Relaxed structures: NbWS4

In a sheet of NbWS4, every W atom was replaced by Mo or Sn. Each began in the structure of NbWS4, and the atoms and the in-plane lattice relaxed within its symmetry.

A sheet of NbSnS4, unstable to distortion according to a learned potential, relaxed in PBEsol (Quantum ESPRESSO):
6
Lattice="6.099 0 0 0 3.4592 0 0 0 16.179" pbc="T T F"
S 4.22 0 6.503
S 0.858 1.73 6.532
Nb 6.098 0 8.09
Sn 3.059 1.73 8.09
S 0.858 1.73 9.647
S 4.22 0 9.676
